Orthorhombic Cs4Ag2PBi from first principles

The starting structure is a calculated one from the Open Quantum Materials Database.

Structure relaxed by HSE06 in the program VASP. Relaxed separately: r2SCAN (VASP) and the machine-learned potential MACE-MPA-0.

Computing times, on virtual CPUs of a shared Intel Xeon server
Method | k-points | One run
HSE06 (VASP) | 2×2×2 | 7.4 min on 2 CPUs
r2SCAN (VASP) | 4×4×4 | 3.1 min on 6 CPUs
r2SCAN+rVV10 (VASP) | 4×4×4 | 3.4 min on 4 CPUs
MS0 (VASP) | 4×4×4 | 3.1 min on 2 CPUs
DD-RSH-CAM (VASP) | 2×2×2 | 3.3 min on 4 CPUs
MACE-MPA-0 | n/a | under 1 s on 1 CPU
One run is the wall time to compute the 8-atom cell from scratch, at fixed geometry with those k-points, plus any analysis of its bands, orbitals and charges, which differs between methods. One run of DD-RSH-CAM (VASP) leaves out the run for its permittivity. Semilocal runs correct the energies, forces and stresses of HSE06 (VASP) for a coarse k-mesh, and a single run's time leaves them out.

Spin-orbit coupling is left out of the properties listed below, though the crystal holds Bi. The formation energy's elemental references include orthorhombic P. Optical values are for the mean permittivity over polarisations, from direct transitions, broadened by 0.1 eV or more, and lack excitons, local fields and phonons. They have a k-mesh of their own (6×6×6), which can leave them a few per cent off. For HSE06 they come from its own bands, often on a coarser mesh. The onset of absorption is not the band gap. In tests on known crystals, it was typically 23% too low in PBEsol and 8% too low in r2SCAN, but 9% too high with the hybrid HSE06. In tests on transparent crystals, the index at 589 nm was typically 11% too high in PBEsol and 6% too high in r2SCAN, and 3 or 4% off with the hybrid HSE06. The HSE06 k-mesh is coarse, which can put its gap about 0.1 eV off.

{"space_group": "Amm2 (No. 38)", "abc_angstrom": [6.849, 11.482, 8.261], "angles": [90, 90, 90], "sites": [["P", "2b", 0.5, 0, 0.9165], ["Ag", "4c", 0.2799, 0, 0.6844], ["Cs", "4d", 0, 0.1629, 0.0022], ["Cs", "4e", 0.5, 0.1737, 0.3027], ["Bi", "2a", 0, 0, 0.4381]]}

At 0 K, PBEsol in the program VASP finds no imaginary vibration at the zone centre, though MACE-MPA-0 finds it unstable against strain.

Property | HSE06 | r2SCAN | MACE-MPA-0
Band gap (eV) | 1.50 | 1.30 | n/a
Formation energy (eV/atom) | −0.357 | −0.423 | −0.294
Volume per atom (Å³) | 40.60 | 39.99 | 40.83
Onset of strong absorption (10 per μm), in eV | 2.30 | 1.96 | n/a
Reflectance at 589 nm (%) | 27.8 | 33.0 | n/a
Refractive index at 589 nm | 3.23 | 3.53 | n/a

In HSE06 the valence edge is mainly Bi p and P p. Local-orbital LDA in the program SIESTA disagrees on the volume per atom, giving 35.41 Å³. All-electron LDA (VWN) in the program FLEUR disagrees on the band gap, giving 0.74 eV.